Hexagonal WNb2ReS8 from first principles

WNb2ReS8 was modelled from WMo2ReS8 (P-6m2; itself made from MoS2 by substitution) by replacing Mo by Nb.

The geometry is from PBE+D3(BJ) (GPAW, 500 eV cutoff) under symmetry constraints.

Computing times, on virtual CPUs of a shared server
Method | k-points | One run
PBE+D3(BJ) (GPAW) | 13×13×2 | 1.9 min on 8 CPUs
revTPSS (VASP) | 13×13×2 | not given
One run is the wall time to compute the 12-atom cell from scratch, at fixed geometry with those k-points, plus any analysis of its bands, orbitals and charges, which differs between methods.

A machine-learned potential finds that this structure, once disturbed, distorts and gains at least 12 meV per atom. The density of states is a broadened average over interpolated bands, and can be 20% or more from the value at the Fermi level itself. The formation energy's elemental references include the S8 molecule.

The crystal is hexagonal (P-6m2). Its primitive cell in extended XYZ format, in Å:
12
Lattice="1.6184 2.8031 0 1.6184 -2.8031 0 0 0 -23.5364" pbc="T T T"
S 1.618 0.934 -4.399
S 1.618 -0.934 -1.544
S 1.618 0.934 -7.567
S 1.618 -0.934 -21.992
S 1.618 0.934 -15.969
S 1.618 -0.934 -13.261
S 1.618 0.934 -19.138
S 1.618 -0.934 -10.275
Nb 1.618 -0.934 -5.975
Nb 1.618 -0.934 -17.561
W 1.618 0.934 0
Re 1.618 0.934 -11.768

Method | Formation energy (eV/atom) | Volume per atom (Å³) | Density of states within 0.4 eV of E_F (states/eV per atom)
PBE+D3(BJ) | −0.941 | 17.79 | 0.52

It has no band gap in PBE+D3(BJ), and the states at the Fermi level are mainly Nb d and Re d. Local-orbital optB88-vdW in the program SIESTA disagrees on the volume per atom, giving 19.07 Å³.